Computed properties of W4Ni3 (Cm)

The starting structure is that of W (Fm-3m), with 3/7 of the W replaced by Ni in one ordered arrangement.

We optimised the atoms and lattice with plane-wave r2SCAN in our DFT code, keeping the symmetry. We then ran the hybrid HSE06 (our DFT code) on the result. For comparison we relaxed it with PBEsol (our DFT code).

Computing times, on virtual CPUs of a shared AMD EPYC server
Method | k-points | One run
r2SCAN (our DFT code) | 14×14×6 | 2.6 min on 2 CPUs
r2SCAN (VASP) | 14×14×6 | not given
PBEsol (our DFT code) | 14×14×6 | 92 s on 2 CPUs
r2SCAN+rVV10 (our DFT code) | 14×14×6 | 96 s on 2 CPUs
HSE06 (our DFT code) | 13×13×6 | 1.7 min on 16 CPUs
One run is the wall time to compute the 7-atom cell from scratch, at fixed geometry with those k-points, plus any analysis of its bands, orbitals and charges, which differs between methods.

The properties listed below are for a state with no moment on Ni. HSE06 tends to make a metal's bands too wide and its moments too large, so a GGA is often nearer to measurement. The density of states is a broadened average over interpolated bands, and can be 20% or more from the value at the Fermi level itself.

The crystal is monoclinic (Cm). Its primitive cell in extended XYZ format, in Å:
7
Lattice="0 -2.6431 0 -5.8683 1.3215 -0.0304 2.4393 0 -6.1959" pbc="T T T"
Ni -0.051 0 -0.003
Ni 0.918 -1.322 -4.531
Ni -2.085 -1.322 -0.865
W -0.659 0 -2.677
W -1.164 0 -5.325
W -2.962 -1.322 -3.64
W -4.286 0 -1.639

At 0 K, PBEsol finds a vibration that is very soft or unstable. In r2SCAN it is unstable against its elements.

Property | Method and value
Formation energy (eV/atom) | r2SCAN gives 0.269, PBEsol gives 0.198
Volume per atom (Å³) | r2SCAN gives 13.76, PBEsol gives 13.60
Density of states at E_F (states/eV per atom) | r2SCAN gives 0.86, HSE06 gives 0.60, PBEsol gives 0.90
Highest phonon at Γ (cm⁻¹) | PBEsol gives 250

It has no band gap in r2SCAN, and the states at the Fermi level are mainly W d and Ni d. It has none in HSE06 either. The machine-learned potential MACE-MPA-0 has no result, as it relaxes the parent to another structure. The force field MEAM has no result, as it relaxes the parent to another structure.